Orthorhombic Mg3CdSSeTe2 from first principles

This crystal was modelled from Cd4SSeTe2 (Pmm2; itself made from Cd2SeTe by substitution) by replacing 75% of the Cd by Mg in an ordered pattern.

VASP relaxed the cell in PBEsol, with PBE PAW potentials (Mg, S, Se, Cd, Te), a 450 eV cutoff, Gaussian smearing of 0.02 eV. That geometry also served for the hybrid HSE03 (VASP). A copy was also relaxed with the machine-learned potential PET-MAD-S 1.6+D3(BJ).

Computing times, on virtual CPUs of a shared server
Method | k-points | One run
PBEsol (VASP) | 6×3×4 | 2 min on 1 CPU
LAK (VASP) | 6×3×4 | 4.4 min on 1 CPU
HSE03 (VASP) | 3×2×2 | 4.3 min on 1 CPU
PET-MAD-S 1.6+D3(BJ) | n/a | under 1 s on 1 CPU
One run is the wall time to compute the 8-atom cell from scratch, at fixed geometry with those k-points, plus any analysis of its bands, orbitals and charges, which differs between methods.

Spin-orbit coupling is left out of the properties listed below, though the crystal holds Te. The formation energy's elemental references include the S8 molecule.

Orthorhombic, Pmm2 (No. 25), with a = 4.359 Å, b = 8.718 Å, c = 6.091 Å
S 1c (1/2, 0, 0.992)
Se 1d (1/2, 1/2, 0.996)
Cd 1a (0, 0, 0.221)
Mg 2h (1/2, 0.241, 0.780), 1b (0, 1/2, 0.226)
Te 2g (0, 0.251, 0.503)

Cd has 2 S at 2.59 and 2 Te at 2.78 Å.

Property | PBEsol | HSE03 | PET-MAD-S 1.6+D3(BJ)
Band gap (eV) | 1.46 | 2.20 | n/a
Formation energy (eV/atom) | −0.884 | n/a | −1.130
Volume per atom (Å³) | 28.93 | n/a | 28.83
Bulk modulus (GPa) | 44 | n/a | 45
Harmonic-mean electron mass (m_e) | 0.180 | n/a | n/a
Shear modulus (GPa) | 14 | n/a | 15

In PBEsol the gap is direct; the valence edge is mainly Te p.

At 0 K, PBEsol finds no imaginary vibration at the zone centre. Its PBEsol energy of mixing from Cd4SSeTe2 and Mg4SSeTe2 in the Pmm2 structure is +6 meV/atom.